Relaxed structures: Mg3Zn2CdSe3Te3

In Mg3Zn2CdSe3Te3, every Mg atom was replaced by Be, Sn or Hg. Each began in the structure of Mg3Zn2CdSe3Te3, and the atoms and the lattice relaxed within its symmetry.

Mg3Zn2CdSe3Te3 (Cm), relaxed in r2SCAN (VASP):
{"group": "Cm", "cell": {"a": 7.497, "b": 12.996, "c": 7.464, "beta": 109.49}, "sites": [["Cd", "2a", 0.3456, 0.5, 0.5335], ["Mg", "2a", 0.3322, 0, 0.9996], ["Mg", "4b", 0.3325, 0.3311, 0.0003], ["Se", "2a", 0.4677, 0.5, 0.9118], ["Se", "4b", 0.4633, 0.1657, 0.8899], ["Te", "2a", 0.4504, 0, 0.3985], ["Te", "4b", 0.4758, 0.324, 0.3998], ["Zn", "4b", 0.3472, 0.166, 0.5385]]}

Mg3Zn2CdSe3Te3 (Cm), relaxed in optB88-vdW (SIESTA):
{"group": "Cm", "cell": {"a": 7.559, "b": 13.099, "c": 7.487, "beta": 109.6}, "sites": [["Cd", "2a", 0.3237, 0.5, 0.4711], ["Mg", "2a", 0.3336, 0, 0], ["Mg", "4b", 0.3331, 0.332, 0.9996], ["Se", "2a", 0.1985, 0.5, 0.091], ["Se", "4b", 0.2021, 0.166, 0.108], ["Te", "2a", 0.2176, 0, 0.6012], ["Te", "4b", 0.1914, 0.3241, 0.6002], ["Zn", "4b", 0.32, 0.1663, 0.4605]]}

Be3Zn2CdSe3Te3 (Cm), relaxed in PBEsol (GPAW):
{"group": "Cm", "cell": {"a": 6.95, "b": 12.049, "c": 7.05, "beta": 109.13}, "sites": [["Be", "2a", 0.3329, 0, 0.9937], ["Be", "4b", 0.3317, 0.3314, 0.9941], ["Cd", "2a", 0.3156, 0.5, 0.4544], ["Se", "2a", 0.1916, 0.5, 0.0685], ["Se", "4b", 0.1977, 0.1659, 0.0924], ["Te", "2a", 0.2224, 0, 0.6314], ["Te", "4b", 0.2033, 0.3247, 0.6312], ["Zn", "4b", 0.3194, 0.1656, 0.4581]]}

Sn3Zn2CdSe3Te3 (P31m), relaxed in PBEsol (GPAW):
{"group": "P31m", "cell": {"a": 7.486, "c": 7.104}, "sites": [["Cd", "1a", 0, 0, 0.481], ["Se", "1a", 0, 0, 0.1153], ["Se", "2b", "1/3", "2/3", 0.1331], ["Sn", "3c", 0, 0.3355, 0.939], ["Te", "3c", 0, 0.6519, 0.6222], ["Zn", "2b", "1/3", "2/3", 0.4769]]}

Hg3Zn2CdSe3Te3 (Cm), relaxed in PBEsol (GPAW):
{"group": "Cm", "cell": {"a": 7.563, "b": 13.107, "c": 7.519, "beta": 109.58}, "sites": [["Cd", "2a", 0.3434, 0.5, 0.5286], ["Hg", "2a", 0.3371, 0, 0.0105], ["Hg", "4b", 0.3364, 0.3302, 0.0114], ["Se", "2a", 0.4628, 0.5, 0.8975], ["Se", "4b", 0.46, 0.1654, 0.8775], ["Te", "2a", 0.4533, 0, 0.4054], ["Te", "4b", 0.477, 0.3246, 0.4068], ["Zn", "4b", 0.3449, 0.1661, 0.5335]]}

Hg3Zn2CdSe3Te3 (Cm), relaxed in optB88-vdW (SIESTA):
{"group": "Cm", "cell": {"a": 7.647, "b": 13.267, "c": 7.572, "beta": 109.61}, "sites": [["Cd", "2a", 0.3189, 0.5, 0.4664], ["Hg", "2a", 0.3286, 0, 0.9918], ["Hg", "4b", 0.334, 0.3308, 0.9933], ["Se", "2a", 0.2012, 0.5, 0.0966], ["Se", "4b", 0.2076, 0.1658, 0.1208], ["Te", "2a", 0.2113, 0, 0.5945], ["Te", "4b", 0.1901, 0.3243, 0.595], ["Zn", "4b", 0.3216, 0.1658, 0.4661]]}
